Orthorhombic La4Ce2CoSn2 from first principles

La4Ce2CoSn2 was modelled from La6CoSn2 (P-62m) by replacing 33.3% of the La by Ce in an ordered pattern.

The geometry is from PBEsol (our DFT code, 420 eV cutoff) under symmetry constraints. Single-point runs followed with r2SCAN (GPAW) and mBEEF (VASP).

Computing times, on virtual CPUs of a shared AMD EPYC server
Method | k-points | One run
PBEsol (our DFT code) | 4×4×7 | 69 s on 6 CPUs
r2SCAN (GPAW) | 4×4×7 | not given
mBEEF (VASP) | 4×4×7 | not given
One run is the wall time to compute the 9-atom cell from scratch, at fixed geometry with those k-points, plus any analysis of its bands, orbitals and charges, which differs between methods.

A machine-learned potential finds that this structure, once disturbed, distorts and gains at least 9 meV per atom. mBEEF is a meta-GGA that was fitted to molecules, solids and adsorption together. The density of states is a broadened average over interpolated bands, and can be 20% or more from the value at the Fermi level itself. Bulk La4Ce2CoSn2 was computed with parallel spins. At its relaxed geometry under PBEsol, the lower of two antiparallel starts ends within 15 meV per magnetic atom, so the true order is left open.

Property | PBEsol | r2SCAN | mBEEF
Formation energy (eV/atom) | −0.345 | n/a | n/a
Spin moment per atom (μB) | 0.22 | 0.34 | 0.51
Volume per atom (Å³) | 27.85 | n/a | n/a
Density of states within 0.4 eV of E_F (states/eV per atom) | 2.70 | n/a | 1.43

It has no band gap in PBEsol, and the states at the Fermi level are mainly Ce f and La d. OFR2 in the program VASP has no result, as it failed a test of convergence. The hybrid HSE06 in our DFT code has no result, as its electronic state failed the program's own checks.

The crystal is orthorhombic, Amm2 (No. 38), with a = 4.073 Å, b = 14.672 Å, c = 8.388 Å. Its sites are Co 2a (0, 0, 0.010); Sn 4e (1/2, 0.1698, 0.497); Ce 4d (0, 0.2036, 0.202); La 2a (0, 0, 0.588), 4e (1/2, 0.3831, 0.385), 2b (1/2, 0, 0.232).